PbBeZn2Se4 (P3m1)

PbBeZn2Se4 was modelled from PbCdZn2Se4 (P3m1; itself made from CdSe by substitution) by replacing Cd by Be.

Method
VASP relaxed the cell in HSE06, with PBE PAW potentials (Be, Zn, Se, Pb_d), a 450 eV cutoff, Gaussian smearing of 0.02 eV, 25% exact exchange screened at 0.2 1/Å, and energies, forces and stresses corrected to twice the k-points along each axis by r2SCAN's change. A copy was also relaxed with r2SCAN (VASP).

Computing times, on virtual CPUs of a shared Intel Xeon server
Method | k-points | One run
HSE06 (VASP) | 4×4×1 | not given
r2SCAN (VASP) | 7×7×2 | not given
TASK (GPAW) | 7×7×2 | 4.2 min on 2 CPUs
SCAN (VASP) | 7×7×2 | not given
revPBE0 (VASP) | 4×4×1 | not given
One run is the wall time to compute the 8-atom cell from scratch, at fixed geometry with those k-points, plus any analysis of its bands, orbitals and charges, which differs between methods. Semilocal runs correct the energies, forces and stresses of HSE06 (VASP) for a coarse k-mesh, and a single run's time leaves them out.

A machine-learned potential finds that this structure, once disturbed, distorts and gains at least 43 meV per atom. Spin-orbit coupling is left out of the properties listed below, though the crystal holds Pb. The HSE06 k-mesh is coarse, which can put its gap about 0.05 eV off.

Structure
{"space_group": "P3m1 (No. 156)", "abc_angstrom": [3.961, 3.961, 14.474], "angles": [90, 90, 120], "sites": [["Zn", "1b", 0.3333, 0.6667, 0.2792], ["Zn", "1a", 0, 0, 0.5098], ["Se", "1b", 0.3333, 0.6667, 0.4536], ["Se", "1a", 0, 0, 0.2203], ["Se", "1b", 0.3333, 0.6667, 0.8826], ["Se", "1a", 0, 0, 0.6852], ["Be", "1b", 0.3333, 0.6667, 0.7247], ["Pb", "1a", 0, 0, 0.9963]]}

Properties
Property | HSE06 | r2SCAN
Band gap (eV) | 1.01 | 0.54
Formation energy (eV/atom) | −0.673 | −0.682
Volume per atom (Å³) | 24.59 | 24.40
Harmonic-mean electron mass (m_e) | 0.914 | 0.968

In HSE06 the gap is indirect; the valence edge is mainly Se p; the conduction edge is mainly Pb p and Se p. revPBE0 typically makes a semiconductor's gap 0.6 eV too wide. The hybrid revPBE0 in the program VASP disagrees on the band gap, giving 1.75 eV. TASK in the program GPAW disagrees on the harmonic-mean electron mass, giving 1.249 m_e.

Stability
At 0 K, the machine-learned potential MACE-MPA-0 finds it unstable against strain.